Relaxed structures: Al2PAs

The P and As atoms of Al2PAs were arranged in different patterns on the sites that they share. All patterns used one cell of 16 atoms with 8 of these sites, and the atoms and the lattice relaxed.

Al2PAs (Ima2), relaxed in PBEsol (VASP):
{"group": "Ima2", "cell": {"a": 7.883, "b": 7.884, "c": 11.149}, "sites": [["Al", "4b", 0.25, 0.0042, 0.8725], ["Al", "4b", 0.25, 0.0045, 0.3776], ["Al", "8c", 0.0044, 0.2449, 0.625], ["As", "4a", 0, 0, 0.2496], ["As", "4b", 0.25, 0.7493, 0.5], ["P", "4a", 0, 0, 0.7503], ["P", "4b", 0.25, 0.2493, 0]]}

Al2PAs (F-43m), relaxed in PBEsol (VASP):
{"group": "F-43m", "cell": {"a": 11.15}, "sites": [["Al", "4c", 0.25, 0.25, 0.25], ["Al", "4d", 0.25, 0.25, 0.75], ["Al", "24f", 0, 0, 0.2551], ["As", "16e", 0.1246, 0.1246, 0.1246], ["P", "16e", 0.1252, 0.1252, 0.6252]]}
